Magnetic moments of Ho5Pr3CoCd3 (P63mc)

The starting structure is that of Ho8CoIn3 (P63mc), with the Ho on one of its sites replaced by Pr, and In replaced by Cd.

VASP relaxed the atoms and the lattice in PBE, with PBE PAW potentials (Co, Cd, Pr_3, Ho_3), a 520 eV cutoff, Gaussian smearing of 0.1 eV and 3×3×4 k-points along the computed cell's own vectors. The spins are collinear and spin–orbit coupling is left out, so no moment has an orbital part. An atom's moment is the part within a sphere round it, so the atoms' moments needn't add up to the cell's.

Computing times, on virtual CPUs of a shared server
Method | k-points | Work | Runs | Total CPU time
PBE (VASP) | 3×3×4 | 1 cell of 24 atoms, relaxed | 3 | 4.2 h
A total includes any relaxation, mostly from another method's geometry, and further runs for band edges, spin states, other properties or references, whose cells and meshes can differ.

The 4f electrons of Pr are frozen in the core, as in Pr³⁺, so no computed moment includes theirs. By Hund's rules the free ion has 3.2 μB, from spin and orbit together, and a crystal's field can lower that. The 4f electrons of Ho are frozen in the core, as in Ho³⁺, so no computed moment includes theirs. By Hund's rules the free ion has 10 μB, from spin and orbit together, and a crystal's field can lower that. The PBE formation energy is against the pure elements, each relaxed by the same method, and has no fitted corrections. In a test on known compounds, such values lay typically 0.05 eV per atom from measured enthalpies, and over 0.18 in one case of ten. It doesn't show whether the crystal is stable against other compounds.

The crystal is hexagonal, P63mc (No. 186), with a = 10.473 Å, c = 7.067 Å. These and the sites are of the conventional cell, and the computed one has 24 atoms.

Element | Site | Position | Spin moment in PBE, without the 4f electrons of Pr and Ho (μB)
Co | 2b | 2/3, 1/3, 0.2849 | 0.00
Cd | 6c | 0.1680, 0.3359, 0.2497 | 0.00
Pr | 6c | 0.3505, 0.1752, 0.2067 | 0.00
Ho | 6c | 0.0752, 0.5376, 0.0083 | 0.00
Ho | 2b | 1/3, 2/3, 0.4024 | 0.00
Ho | 2a | 0, 0, 0.4978 | 0.00

Net spin moment of the 24-atom cell, without the 4f electrons of Pr and Ho: PBE gives 0.00 μB
Formation energy: PBE gives −0.200 eV/atom
Volume: PBE gives 27.97 Å³ per atom

In PBE the state given has no atom with a moment of 0.1 μB or more, and no gap or one of under 0.1 eV. Its spins started with sizes of 2.5 μB on Co. The crystal was first relaxed from a start with parallel spins, and one other pattern of signs was then tried at that geometry. That ended with much the same moments as the first. An order that wasn't tried may lie lower. The relaxation kept the symmetry of the atoms and their starting spins. Any distortions of under 0.02 Å were then averaged out.